Relaxed structures: MoSSe

The amount of Cl in MoSSe was varied, by putting it in place of one Se atom in cells of 36, 21 and 12 atoms. In each cell the atoms and the lattice relaxed.

MoSSe (R3m), relaxed in LDA (CP2K):
{"group": "R3m", "cell": {"a": 3.2, "c": 18.371}, "sites": [["Mo", "3a", 0, 0, 0.0027], ["S", "3a", 0, 0, 0.7518], ["Se", "3a", 0, 0, 0.5769]]}

Cl substituting for Se in MoSSe (R3m), 8.33% Cl, relaxed in PBE+D3(BJ) (VASP):
36
Lattice="-4.8084 4.6266 -6.1327 -4.8084 -4.6266 6.1327 4.8084 6.4818 6.1361" pbc="T T T"
Se -3.202 3.701 -1.672
Se -1.602 6.482 -1.669
Mo -6.413 -0.002 0.039
Mo -3.204 -0.002 0.039
Mo -4.808 2.772 0.044
Mo 0 0.027 0.05
Mo -1.603 2.774 0.056
Mo -3.191 5.544 0.057
Mo 0 5.557 0.059
Mo -1.606 8.33 0.053
S -8.001 0.936 1.581
S -4.808 0.916 1.574
S -1.616 0.936 1.581
S -6.416 3.685 1.584
S -3.201 3.685 1.584
S 0 3.701 1.586
S -1.591 6.483 1.59
S 0 9.27 1.577
Cl -4.808 -0.918 4.537
Se -1.606 -0.926 4.461
Se 0 1.844 4.472
Se -3.207 1.855 4.463
Se -4.808 4.644 4.471
Se -1.604 4.625 4.456
Se 1.604 4.625 4.456
Se -3.203 7.413 4.456
Se 0 7.405 4.455
Se 3.203 7.413 4.456
Mo -3.205 -1.852 6.188
Mo -1.618 0.918 6.19
Mo -3.203 3.703 6.186
Mo 0 3.708 6.182
S 0 1.849 7.709
S -3.217 1.856 7.722
S -1.6 4.635 7.715
S 1.6 4.635 7.715

Cl substituting for Se in MoSSe (R3m), 8.33% Cl, relaxed in LDA (CP2K):
36
Lattice="-4.7825 4.6015 -6.118 -4.7825 -4.6015 6.118 4.7825 6.4475 6.1221" pbc="T T T"
Se -3.183 3.681 -1.659
Se -1.592 6.446 -1.657
Mo -6.378 -0.002 0.038
Mo -3.187 -0.002 0.038
Mo 0 0.027 0.049
Mo -4.783 2.757 0.043
Mo -1.593 2.761 0.055
Mo -3.173 5.514 0.057
Mo 0 5.525 0.059
Mo -1.597 8.285 0.053
S -7.958 0.93 1.569
S -4.783 0.911 1.562
S -1.607 0.93 1.569
S -6.381 3.666 1.572
S -3.184 3.666 1.572
S 0 3.681 1.577
S -1.584 6.447 1.578
S 0 9.22 1.565
Cl -4.783 -0.913 4.543
Se -1.599 -0.92 4.459
Se -3.191 1.844 4.461
Se 0 1.834 4.471
Se -4.783 4.62 4.469
Se -1.596 4.601 4.454
Se 1.596 4.601 4.454
Se -3.187 7.376 4.454
Se 0 7.366 4.453
Se 3.187 7.376 4.454
Mo -3.189 -1.841 6.173
Mo -1.609 0.913 6.175
Mo -3.185 3.683 6.171
Mo 0 3.689 6.166
S -3.199 1.846 7.696
S 0 1.84 7.682
S -1.591 4.611 7.689
S 1.591 4.611 7.689

Cl substituting for Se in MoSSe (R3m), 14.3% Cl, relaxed in PBE+D3(BJ) (VASP):
{"group": "R3", "cell": {"a": 8.463, "c": 18.431}, "sites": [["Cl", "3a", 0, 0, 0.5648], ["Mo", "3a", 0, 0, 0.1407], ["Mo", "9b", 0.0456, 0.8072, 0.8068], ["Mo", "9b", 0.1438, 0.431, 0.1398], ["S", "3a", 0, 0, 0.3892], ["S", "9b", 0.0502, 0.8114, 0.0572], ["S", "9b", 0.1412, 0.4286, 0.3903], ["Se", "9b", 0.0491, 0.8098, 0.234], ["Se", "9b", 0.1422, 0.4296, 0.5672]]}

Cl substituting for Se in MoSSe (R3m), 14.3% Cl, relaxed in LDA (CP2K):
{"group": "R3", "cell": {"a": 8.416, "c": 18.372}, "sites": [["Cl", "3a", 0, 0, 0.9926], ["Mo", "3a", 0, 0, 0.5693], ["Mo", "9b", 0.0457, 0.8073, 0.2355], ["Mo", "9b", 0.144, 0.4312, 0.5684], ["S", "3a", 0, 0, 0.818], ["S", "9b", 0.0501, 0.8113, 0.4862], ["S", "9b", 0.1415, 0.4288, 0.8193], ["Se", "9b", 0.0493, 0.8098, 0.6622], ["Se", "9b", 0.1422, 0.4294, 0.9955]]}

Cl substituting for Se in MoSSe (R3m), 25% Cl, relaxed in PBE+D3(BJ) (VASP):
{"group": "R3m", "cell": {"a": 6.374, "c": 18.462}, "sites": [["Cl", "3a", 0, 0, 0.4246], ["Mo", "3a", 0, 0, 0.9967], ["Mo", "9b", 0.0087, 0.5044, 0.9972], ["S", "3a", 0, 0, 0.245], ["S", "9b", 0.0059, 0.503, 0.248], ["Se", "9b", 0.1671, 0.3341, 0.7576]]}

Cl substituting for Se in MoSSe (R3m), 25% Cl, relaxed in r2SCAN+rVV10 (VASP):
{"group": "R3m", "cell": {"a": 6.429, "c": 18.981}, "sites": [["Cl", "3a", 0, 0, 0.5771], ["Mo", "3a", 0, 0, 0.0031], ["Mo", "9b", 0.172, 0.3441, 0.3359], ["S", "3a", 0, 0, 0.7524], ["S", "9b", 0.17, 0.3399, 0.0822], ["Se", "9b", 0.0007, 0.5003, 0.5794]]}

Cl substituting for Se in MoSSe (R3m), 25% Cl, relaxed in LDA (CP2K):
{"group": "R3m", "cell": {"a": 6.336, "c": 18.366}, "sites": [["Cl", "3a", 0, 0, 0.4241], ["Mo", "3a", 0, 0, 0.9967], ["Mo", "9b", 0.0093, 0.5046, 0.9973], ["S", "3a", 0, 0, 0.2451], ["S", "9b", 0.0059, 0.5029, 0.2482], ["Se", "9b", 0.1671, 0.3343, 0.7574]]}
